Relaxed structures: NbW2MoSe8

In NbW2MoSe8, one W atom in 8 (site 2 of 2) was replaced by In or Sb. All runs used one cell of 48 atoms, in which the atoms and the lattice relaxed.

NbW2MoSe8 (P3m1), relaxed in r2SCAN+D3(BJ):
{"group": "P3m1", "cell": {"a": 3.337, "c": 25.954}, "sites": [["Mo", "1b", "1/3", "2/3", 0.6249], ["Nb", "1c", "2/3", "1/3", 0.8746], ["Se", "1b", "1/3", "2/3", 0.3117], ["Se", "1b", "1/3", "2/3", 0.4388], ["Se", "1b", "1/3", "2/3", 0.809], ["Se", "1b", "1/3", "2/3", 0.9403], ["Se", "1c", "2/3", "1/3", 0.0616], ["Se", "1c", "2/3", "1/3", 0.1887], ["Se", "1c", "2/3", "1/3", 0.5616], ["Se", "1c", "2/3", "1/3", 0.6882], ["W", "1b", "1/3", "2/3", 0.1252], ["W", "1c", "2/3", "1/3", 0.3753]]}

In substituting for W (site 2 of 2) in NbW2MoSe8 (P3m1), 1 in 8, relaxed in r2SCAN+D3(BJ):
{"group": "P3m1", "cell": {"a": 6.753, "c": 25.831}, "sites": [["In", "1a", 0, 0, 0.6247], ["Mo", "1c", "2/3", "1/3", 0.3751], ["Mo", "3d", 0.1667, 0.3333, 0.3752], ["Nb", "1a", 0, 0, 0.1254], ["Nb", "3d", 0, 0.5, 0.1254], ["Se", "1a", 0, 0, 0.3121], ["Se", "1a", 0, 0, 0.4383], ["Se", "1a", 0, 0, 0.8115], ["Se", "1a", 0, 0, 0.9381], ["Se", "1c", "2/3", "1/3", 0.06], ["Se", "1c", "2/3", "1/3", 0.1908], ["Se", "1c", "2/3", "1/3", 0.5624], ["Se", "1c", "2/3", "1/3", 0.6866], ["Se", "3d", 0.0001, 0.5, 0.312], ["Se", "3d", 0.0001, 0.5001, 0.9382], ["Se", "3d", 0.1667, 0.3333, 0.06], ["Se", "3d", 0.1667, 0.3333, 0.1908], ["Se", "3d", 0.1749, 0.3498, 0.5589], ["Se", "3d", 0.1751, 0.3503, 0.6903], ["Se", "3d", 0.5001, 0.0001, 0.4382], ["Se", "3d", 0.5001, 0.0002, 0.8115], ["W", "1c", "2/3", "1/3", 0.8749], ["W", "3d", 0.0071, 0.5035, 0.6245], ["W", "3d", 0.1667, 0.3333, 0.8748]]}

In substituting for W (site 2 of 2) in NbW2MoSe8 (P3m1), 1 in 8, relaxed in PBE+D3(BJ):
{"group": "P3m1", "cell": {"a": 6.695, "c": 25.305}, "sites": [["In", "1a", 0, 0, 0.6246], ["Mo", "1c", "2/3", "1/3", 0.3747], ["Mo", "3d", 0.1667, 0.3334, 0.3748], ["Nb", "1a", 0, 0, 0.1255], ["Nb", "3d", 0, 0.5, 0.1255], ["Se", "1a", 0, 0, 0.3096], ["Se", "1a", 0, 0, 0.4399], ["Se", "1a", 0, 0, 0.8097], ["Se", "1a", 0, 0, 0.9408], ["Se", "1c", "2/3", "1/3", 0.058], ["Se", "1c", "2/3", "1/3", 0.193], ["Se", "1c", "2/3", "1/3", 0.5601], ["Se", "1c", "2/3", "1/3", 0.6888], ["Se", "3d", 0.0001, 0.5001, 0.3096], ["Se", "3d", 0.0002, 0.5001, 0.9408], ["Se", "3d", 0.1667, 0.3333, 0.058], ["Se", "3d", 0.1667, 0.3333, 0.193], ["Se", "3d", 0.1754, 0.3507, 0.556], ["Se", "3d", 0.1756, 0.3512, 0.6929], ["Se", "3d", 0.5001, 0.0002, 0.4399], ["Se", "3d", 0.5001, 0.0002, 0.8097], ["W", "1c", "2/3", "1/3", 0.8754], ["W", "3d", 0.0056, 0.5028, 0.6244], ["W", "3d", 0.1666, 0.3333, 0.8752]]}

Sb substituting for W (site 2 of 2) in NbW2MoSe8 (P3m1), 1 in 8, relaxed in r2SCAN+D3(BJ):
{"group": "P3m1", "cell": {"a": 6.764, "c": 25.81}, "sites": [["Mo", "1c", "2/3", "1/3", 0.3753], ["Mo", "3d", 0.1667, 0.3334, 0.3753], ["Nb", "1a", 0, 0, 0.1254], ["Nb", "3d", 0.0001, 0.5001, 0.1254], ["Sb", "1a", 0, 0, 0.6246], ["Se", "1a", 0, 0, 0.3121], ["Se", "1a", 0, 0, 0.4383], ["Se", "1a", 0, 0, 0.8114], ["Se", "1a", 0, 0, 0.9381], ["Se", "1c", "2/3", "1/3", 0.0601], ["Se", "1c", "2/3", "1/3", 0.1908], ["Se", "1c", "2/3", "1/3", 0.5622], ["Se", "1c", "2/3", "1/3", 0.6869], ["Se", "3d", 0, 0.5, 0.3121], ["Se", "3d", 0, 0.5, 0.9381], ["Se", "3d", 0.1667, 0.3333, 0.06], ["Se", "3d", 0.1667, 0.3333, 0.1908], ["Se", "3d", 0.176, 0.352, 0.5594], ["Se", "3d", 0.176, 0.3521, 0.6898], ["Se", "3d", 0.5, 0, 0.4383], ["Se", "3d", 0.5, 0.0001, 0.8115], ["W", "1c", "2/3", "1/3", 0.8748], ["W", "3d", 0.005, 0.5025, 0.6246], ["W", "3d", 0.1667, 0.3333, 0.8747]]}

Sb substituting for W (site 2 of 2) in NbW2MoSe8 (P3m1), 1 in 8, relaxed in PBE+D3(BJ):
{"group": "P3m1", "cell": {"a": 6.709, "c": 25.269}, "sites": [["Mo", "1c", "2/3", "1/3", 0.3749], ["Mo", "3d", 0.1667, 0.3334, 0.375], ["Nb", "1a", 0, 0, 0.1255], ["Nb", "3d", 0, 0.5, 0.1255], ["Sb", "1a", 0, 0, 0.6246], ["Se", "1a", 0, 0, 0.3098], ["Se", "1a", 0, 0, 0.44], ["Se", "1a", 0, 0, 0.8095], ["Se", "1a", 0, 0, 0.9406], ["Se", "1c", "2/3", "1/3", 0.058], ["Se", "1c", "2/3", "1/3", 0.193], ["Se", "1c", "2/3", "1/3", 0.5603], ["Se", "1c", "2/3", "1/3", 0.6886], ["Se", "3d", 0, 0.5, 0.3098], ["Se", "3d", 0.0001, 0.5001, 0.9406], ["Se", "3d", 0.1667, 0.3333, 0.058], ["Se", "3d", 0.1667, 0.3333, 0.193], ["Se", "3d", 0.1767, 0.3533, 0.5563], ["Se", "3d", 0.1768, 0.3536, 0.6926], ["Se", "3d", 0.5001, 0.0001, 0.44], ["Se", "3d", 0.5001, 0.0002, 0.8096], ["W", "1c", "2/3", "1/3", 0.8752], ["W", "3d", 0.0063, 0.5031, 0.6244], ["W", "3d", 0.1667, 0.3333, 0.8751]]}
